Crystal record: CaPd3Au2 (R-3m)

The starting structure is a calculated one from the Alexandria database (agm003432613).

How was it computed?
Structure relaxed by r2SCAN in the program VASP. Also run on that structure: SCAN+rVV10 (VASP). Relaxed separately: PBEsol (VASP) and the machine-learned potential PET-OMat-S.

Computing times, on virtual CPUs of a shared Intel Xeon server
Method | k-points | One run
r2SCAN (VASP) | 6×6×6 | not given
r2SCAN (GPAW) | 6×6×6 | 9.9 min on 8 CPUs
PBEsol (VASP) | 6×6×6 | not given
SCAN+rVV10 (VASP) | 6×6×6 | not given
PET-OMat-S | n/a | under 1 s on 1 CPU
One run is the wall time to compute the 12-atom cell from scratch, at fixed geometry with those k-points, plus any analysis of its bands, orbitals and charges, which differs between methods.

SCAN+rVV10 is the meta-GGA SCAN with nonlocal correlation for dispersion forces. The density of states is a broadened average over interpolated bands, and can be 20% or more from the value at the Fermi level itself.

Where are the atoms?
data_CaPd3Au2
_symmetry_space_group_name_H-M 'R-3m'
_symmetry_Int_Tables_number 166
_cell_length_a 5.825
_cell_length_b 5.825
_cell_length_c 21.239
_cell_angle_alpha 90
_cell_angle_beta 90
_cell_angle_gamma 120
loop_
_atom_site_label
_atom_site_fract_x
_atom_site_fract_y
_atom_site_fract_z
Ca1 0 0 0.2151
Pd1 0.1722 0.3444 0.1089
Au1 0 0 0
Au2 0 0.5 0

What does the calculation predict?
Property | r2SCAN | PBEsol | PET-OMat-S | SCAN+rVV10
Formation energy (eV/atom) | −0.396 | −0.357 | −0.395 | n/a
Volume per atom (Å³) | 17.34 | 16.76 | 17.70 | n/a
Bulk modulus (GPa) | n/a | 133 | 110 | n/a
Density of states within 0.4 eV of E_F (states/eV per atom) | 0.48 | 0.56 | n/a | 0.52
Shear modulus (GPa) | n/a | 35 | 33 | n/a
Debye temperature from elasticity (K) | n/a | 221 | 215 | n/a
Highest phonon at Γ (cm⁻¹) | n/a | 234 | 224 | n/a

It has no band gap in r2SCAN, and the states at the Fermi level are mainly Pd d.

What is known of its stability?
At 0 K, PBEsol finds no imaginary vibration at the zone centre.